Crystal record: Co2WAl2 (I4/mmm)

Co2WAl2 was derived from Co2WSi2 (I4/mmm; itself made from HfNi2Si2 by substitution) by replacing Si by Al.

Method
Structure relaxed by PBEsol in the program GPAW. Also run on that structure: MVS (VASP). Relaxed separately: the hybrid HSE06 (our DFT code) and the machine-learned potential PET-OMat-S.

Computing times, on virtual CPUs of a shared AMD EPYC server
Method | k-points | One run
PBEsol (GPAW) | 11×11×11 | 1.9 min on 8 CPUs
MVS (VASP) | 11×11×11 | not given
r2SCAN (VASP) | 11×11×11 | not given
HSE06 (our DFT code) | 9×9×9 | not given
RPA@PBEsol (VASP) | n/a | not given
PET-OMat-S | n/a | under 1 s on 1 CPU
PBEsol+DMFT (w2dynamics) | 14×14×14 | not given
One run is the wall time to compute the 5-atom cell from scratch, at fixed geometry with those k-points, plus any analysis of its bands, orbitals and charges, which differs between methods. The RPA's time for a cell covers about twenty starts of its program, on the primitive cell and several k-meshes, which count as one run. DMFT's k-points and times are for primitive cells, which can have fewer atoms, and one run covers its bands and all the iterations of its loop.

A machine-learned potential finds that this structure, once disturbed, distorts and gains at least 248 meV per atom. HSE06 tends to make a metal's bands too wide and its moments too large, so a GGA is often nearer to measurement. MVS is the meta-GGA “made very simple”, a forerunner of SCAN. The density of states is a broadened average over interpolated bands, and can be 20% or more from the value at the Fermi level itself. Bulk Co2WAl2 was computed with parallel spins. At its relaxed geometry under PBEsol, the lower of two antiparallel starts ends within 15 meV per magnetic atom, so the true order is left open.

Properties
Formation energy (eV/atom): PBEsol gives 0.276, PET-OMat-S gives 0.216
Spin moment per atom (μB): PBEsol gives 0.32, HSE06 gives 0.80, MVS gives 0.80
Volume per atom (Å³): PBEsol gives 13.24, PET-OMat-S gives 13.67
Density of states at E_F (states/eV per atom): PBEsol gives 1.43, HSE06 gives 0.23, MVS gives 1.05
Highest phonon at Γ (cm⁻¹): PET-OMat-S gives 499

It has no band gap in PBEsol, and the states at the Fermi level are mainly Co d. It has none in HSE06 either. Local-orbital PBEsol in the program CP2K has no result, as it didn't converge within the allowed steps. Dynamical mean-field theory (PBEsol+DMFT in w2dynamics; U = 7.3 eV and J = 0.88 eV on Co d) describes the paramagnet at 600 K. Such results depend on U and J. The paramagnet is a Fermi liquid. It has a mass enhancement of 1.8 and no large unscreened d moment.

Stability
At 0 K, PBEsol in our DFT code finds it unstable against strain. In PBEsol it is unstable against its elements. The RPA's numerical error is about 5 meV per atom in a crystal with a clear gap and 15 in one without (40 in a magnetic metal), or at times three times that, so it doesn't resolve smaller differences. Its formation energies count from magnetic elements whose own energies can be 0.1 to 0.2 eV per atom off. In RPA@PBEsol (VASP), at the PBEsol geometry and so with some strain energy, this crystal's formation energy from the elements is 0.324 eV/atom.

Structure
The crystal is tetragonal (I4/mmm). Its primitive cell in fractional coordinates:
a, b, c = 3.495, 3.495, 5.959 Å; α, β, γ = 107.05°, 72.95°, 90°
Al 0.3901 0.6099 0.2198
Al 0.6099 0.3901 0.7802
Co 0.75 0.75 0.5
Co 0.25 0.25 0.5
W 0 0 0